Relaxed structures: Mn3Ga

Films of Mn3Ga with (0001) faces were cut to different thicknesses. Each has the bulk's composition, and bare surfaces. The in-plane lattice was held at the bulk's, and all atoms relaxed.

Mn3Ga (P63/mmc), spin-polarized, relaxed in LDA (GPAW):
{"group": "P6_3/mmc", "cell": {"a": 5.003, "c": 4.049}, "sites": [["Ga", "2c", "1/3", "2/3", 0.25], ["Mn", "6h", 0.1606, 0.3212, 0.75]]}

The (0001) surface of Mn3Ga (P63/mmc), 4.0 Å film, spin-polarized, relaxed in LDA (GPAW):
8
Lattice="5.0031 0 0 -2.5016 4.3328 0 0 0 15.0248" pbc="T T F"
Ga 0 2.889 6.244
Mn 1.158 0.668 6.596
Mn 3.845 0.668 6.596
Mn 2.502 2.996 6.596
Mn 0 1.337 8.429
Mn -1.344 3.664 8.429
Mn 1.344 3.664 8.429
Ga 2.502 1.444 8.78

The (0001) surface of Mn3Ga (P63/mmc), 6.1 Å film, spin-polarized, relaxed in LDA (GPAW):
12
Lattice="5.0031 0 0 -2.5016 4.3328 0 0 0 17.0496" pbc="T T F"
Ga 0 2.889 6.185
Mn 1.137 0.657 6.61
Mn 3.866 0.657 6.61
Mn 2.502 3.02 6.61
Ga 2.502 1.444 8.525
Mn 0 1.534 8.525
Mn -1.173 3.566 8.525
Mn 1.173 3.566 8.525
Mn 1.137 0.657 10.44
Mn 3.866 0.657 10.44
Mn 2.502 3.02 10.44
Ga 0 2.889 10.865

The (0001) surface of Mn3Ga (P63/mmc), 8.1 Å film, spin-polarized, relaxed in LDA (GPAW):
16
Lattice="5.0031 0 0 -2.5016 4.3328 0 0 0 19.0743" pbc="T T F"
Ga 0 2.889 6.209
Mn 1.131 0.653 6.6
Mn 3.872 0.653 6.6
Mn 2.502 3.026 6.6
Mn 0 1.448 8.471
Ga 2.502 1.444 8.538
Mn -1.248 3.609 8.471
Mn 1.248 3.609 8.471
Ga 0 2.889 10.537
Mn 1.254 0.724 10.603
Mn 3.749 0.724 10.603
Mn 2.502 2.885 10.603
Mn 0 1.306 12.474
Mn -1.37 3.68 12.474
Mn 1.37 3.68 12.474
Ga 2.502 1.444 12.865
